Computed properties of CsLiHgF6 (P-31m)

CsLiHgF6 was built from CsLiHgF6 (P312) by rearranging the Li and Hg atoms into a pattern of space group P-31m.

How was it computed?
The geometry is from r2SCAN (VASP, 520 eV cutoff) under symmetry constraints. Values from PBEsol (VASP) and the machine-learned potential PET-MAD-S 1.6 follow a separate relaxation.

Computing times, on virtual CPUs of a shared Intel Xeon server
Method | k-points | One run
r2SCAN (VASP) | 7×7×3 | 7.5 min on 16 CPUs
PBEsol (VASP) | 7×7×3 | 5.1 min on 8 CPUs
PET-MAD-S 1.6 | n/a | under 1 s on 1 CPU
One run is the wall time to compute the 18-atom cell from scratch, at fixed geometry with those k-points, plus any analysis of its bands, orbitals and charges, which differs between methods.

The cell's proportions changed by 31% as it relaxed. A machine-learned potential finds that this structure, once disturbed, distorts and gains at least 10 meV per atom.

What does the calculation predict?
Method | Formation energy (eV/atom) | Volume per atom (Å³) | Bulk modulus (GPa)
r2SCAN | −1.794 | 18.13 | n/a
PBEsol | −1.670 | 18.59 | n/a
PET-MAD-S 1.6 | −1.801 | 18.10 | 17

It has no band gap in r2SCAN. Local-orbital PBEsol in the program SIESTA has no result, as it relaxes the crystal to another structure. The hybrid HSE06 in the program VASP has no result, as it failed a test of convergence.

What is known of its stability?
At 0 K, PET-MAD-S 1.6 finds it unstable, with imaginary vibration in a supercell of 72 atoms (down to 118i cm⁻¹). In r2SCAN another ordering, of space group P-31c, lies 122 meV/atom lower.

Where are the atoms?
{"space_group": "P-31m (No. 162)", "abc_angstrom": [5.985, 5.985, 10.519], "angles": [90, 90, 120], "sites": [["Li", "2c", 0.3333, 0.6667, 0], ["Hg", "2d", 0.3333, 0.6667, 0.5], ["F", "6k", 0, 0.5083, 0.0944], ["F", "6k", 0, 0.3777, 0.6139], ["Cs", "2e", 0, 0, 0.1982]]}